Hf3Ni4Si4 (Immm)

The starting structure is a calculated one from the Alexandria database (agm002186980).

How was it computed?
The geometry is from r2SCAN (VASP, 450 eV cutoff) under symmetry constraints. Values from the machine-learned potential MACE-MPA-0 and BEEF-vdW (VASP) follow a separate relaxation.

Computing times, on virtual CPUs of a shared AMD EPYC server
Method | k-points | One run
r2SCAN (VASP) | 9×9×9 | 3.5 min on 16 CPUs
BEEF-vdW (VASP) | 9×9×9 | 5 min on 8 CPUs
MACE-MPA-0 | n/a | under 1 s on 1 CPU
One run is the wall time to compute the 11-atom cell from scratch, at fixed geometry with those k-points, plus any analysis of its bands, orbitals and charges, which differs between methods.

The properties listed below are for a state with no moment on Ni. BEEF-vdW is a GGA with nonlocal correlation for dispersion forces, fitted with surface chemistry in mind. The density of states is a broadened average over interpolated bands, and can be 20% or more from the value at the Fermi level itself.

Where are the atoms?
The crystal is orthorhombic (Immm). Its primitive cell in POSCAR format:
Hf3Ni4Si4
1.0
-3.8234 0 0
0 6.3237 0
1.9117 -3.1618 -6.2787
Si Ni Hf
4 4 3
Direct
0.5 0.6943 0
0.5 0.3057 0
0.7859 0.7859 0.5718
0.2141 0.2141 0.4282
0.6762 0.9769 0.3525
0.3238 0.0231 0.6475
0.6762 0.3756 0.3525
0.3238 0.6244 0.6475
0 0 0
0.1265 0.6265 0.2531
0.8735 0.3735 0.7469

What does the calculation predict?
Formation energy (eV/atom): r2SCAN gives −0.880, MACE-MPA-0 gives −0.853, BEEF-vdW gives −0.828
Volume per atom (Å³): r2SCAN gives 13.80, MACE-MPA-0 gives 14.10, BEEF-vdW gives 14.15
Bulk modulus (GPa): MACE-MPA-0 gives 172
Density of states within 0.4 eV of E_F (states/eV per atom): r2SCAN gives 0.35, BEEF-vdW gives 0.40

It has no band gap in r2SCAN, and the states at the Fermi level are mainly Ni d and Hf d.

What is known of its stability?
At 0 K, MACE-MPA-0 finds no imaginary vibration in a supercell of 44 atoms.